Orthorhombic GeAs2S2Te2 from first principles

GeAs2S2Te2 was modelled from GeSb2S2Te2 (Imm2; itself made from GeSb2Te4 by substitution) by replacing Sb by As.

Structure relaxed by PBE in the program GPAW. Relaxed separately: the machine-learned potential PET-OMat-S.

Computing times, on virtual CPUs of a shared server
Method | k-points | One run
PBE (GPAW) | 6×6×6 | 3.5 min on 2 CPUs
PET-OMat-S | n/a | under 1 s on 1 CPU
One run is the wall time to compute the 7-atom cell from scratch, at fixed geometry with those k-points, plus any analysis of its bands, orbitals and charges, which differs between methods.

A machine-learned potential finds that this structure, once disturbed, distorts and gains at least 74 meV per atom. The formation energy's elemental references include the S8 molecule.

The crystal is orthorhombic (Imm2). Its primitive cell in POSCAR format:
GeAs2S2Te2
1.0
-2.8556 2.7451 5.7069
2.8556 -2.7451 5.7069
2.8556 2.7451 -5.7069
S Ge As Te
2 1 2 2
Direct
0.9738 0.4738 0.5
0.2377 0.2377 0
0.0387 0.0387 0
0.5139 0.5139 0
0.7669 0.2669 0.5
0.4804 0.9804 0.5
0.7387 0.7387 0

Ge has 1 S at 2.27 and 2 Te at 2.82 Å.

Property | PBE | PET-OMat-S
Formation energy (eV/atom) | 0.032 | 0.041
Volume per atom (Å³) | 25.56 | 25.55

It has no band gap in PBE.

At 0 K, PET-OMat-S finds it unstable, with imaginary vibration at the zone centre (down to 163i cm⁻¹). In PBE it is unstable against its elements.